Trigonal BaInTiF6 from first principles

BaInTiF6 was built from BaInVF6 (P3m1) by replacing V by Ti.

How was it computed?
The geometry is from PBEsol (420 eV cutoff) under symmetry constraints. Values from the machine-learned potential MACE-MPA-0 and r2SCAN follow a separate relaxation.

Computing times, on virtual CPUs of a shared AMD EPYC server
Method | k-points | One run
PBEsol | 6×6×7 | 56 s on 1 CPU
r2SCAN | 6×6×7 | 57 s on 1 CPU
MACE-MPA-0 | n/a | under 1 s on 1 CPU
One run is the wall time to compute the 9-atom cell from scratch, at fixed geometry with those k-points, plus any analysis of its bands, orbitals and charges, which differs between methods.

PBEsol often misses the gap of magnetic compounds like this one. The density of states is a broadened average over interpolated bands, and can be 20% or more from the value at the Fermi level itself. Bulk BaInTiF6 was computed with parallel spins. At its relaxed geometry under PBEsol, the lower of two antiparallel starts ends within 15 meV per magnetic atom, so the true order is left open.

Where are the atoms?
Trigonal, P3m1 (No. 156), with a = 5.806 Å, c = 4.580 Å
F 3d (0.5067, 0.0134, 0.928), 3d (0.3264, 0.1632, 0.467)
Ti 1c (2/3, 1/3, 0.682)
In 1b (1/3, 2/3, 0.439)
Ba 1a (0, 0, 0.990)

What does the calculation predict?
Property | PBEsol | MACE-MPA-0 | r2SCAN
Formation energy (eV/atom) | −3.104 | n/a | −3.390
Spin moment per atom (μB) | 0.11 | n/a | 0.11
Volume per atom (Å³) | 14.86 | 16.41 | 15.17
Density of states at E_F (states/eV per atom) | 0.70 | n/a | 0.61
Highest phonon at Γ (cm⁻¹) | 500 | 457 | 510

It has no band gap in PBEsol, and the states at the Fermi level are mainly Ti d. The hybrid HSEsol in a DFT program has no result, as its electronic state failed the program's own checks. The hybrid HSE06 in a DFT program has no result, as its electronic state failed the program's own checks.

What is known of its stability?
At 0 K, PBEsol finds it unstable against strain.